Crystal record: CuInC2O6 (R-3)

This crystal was derived from CuAlC2O6 (R-3; itself made from FeCO3 by substitution) by replacing Al by In.

The DFT code relaxed the cell in PBEsol, with the DFT code's soft PAW datasets, plane waves to 420 eV, Gaussian smearing of 0.02 eV. That geometry also served for the hybrid HSE06. A copy was also relaxed with the machine-learned potential MACE-MPA-0.

Computing times, on virtual CPUs of a shared Intel Xeon (Granite Rapids) server
Method | k-points | One run
PBEsol | 6×6×6 | 45 s on 1 CPU
r2SCAN | 6×6×6 | 3.9 min on 1 CPU
HSE06 | 4×4×4 | 1.8 min on 2 CPUs
MACE-MPA-0 | n/a | under 1 s on 1 CPU
One run is the wall time to compute the 10-atom cell from scratch, at fixed geometry with those k-points, plus any analysis of its bands, orbitals and charges, which differs between methods.

A machine-learned potential finds that this structure, once disturbed, distorts and gains at least 12 meV per atom. The formation energy's elemental references include diamond-cubic C.

The crystal is trigonal (R-3). Its primitive cell in POSCAR format:
CuInC2O6
1.0
2.3917 -1.3808 -5.2078
-2.3917 -1.3808 -5.2078
0 2.7617 -5.2078
C O In Cu
2 6 1 1
Direct
0.7464 0.7464 0.7464
0.2536 0.2536 0.2536
0.0198 0.7426 0.4793
0.4793 0.0198 0.7426
0.2574 0.5207 0.9802
0.7426 0.4793 0.0198
0.9802 0.2574 0.5207
0.5207 0.9802 0.2574
0 0 0
0.5 0.5 0.5

Property | Method and value
Band gap (eV) | PBEsol gives 0.31, HSE06 gives 2.12
Formation energy (eV/atom) | PBEsol gives −1.272, MACE-MPA-0 gives −1.373
Volume per atom (Å³) | PBEsol gives 10.32, MACE-MPA-0 gives 11.05
Bulk modulus (GPa) | PBEsol gives 97
Shear modulus (GPa) | PBEsol gives 16
Highest TO phonon at Γ (cm⁻¹) | PBEsol gives 1371, MACE-MPA-0 gives 1331

In PBEsol the valence edge is mainly Cu d.

At 0 K, PBEsol finds no imaginary vibration at the zone centre, though MACE-MPA-0 finds it unstable against strain.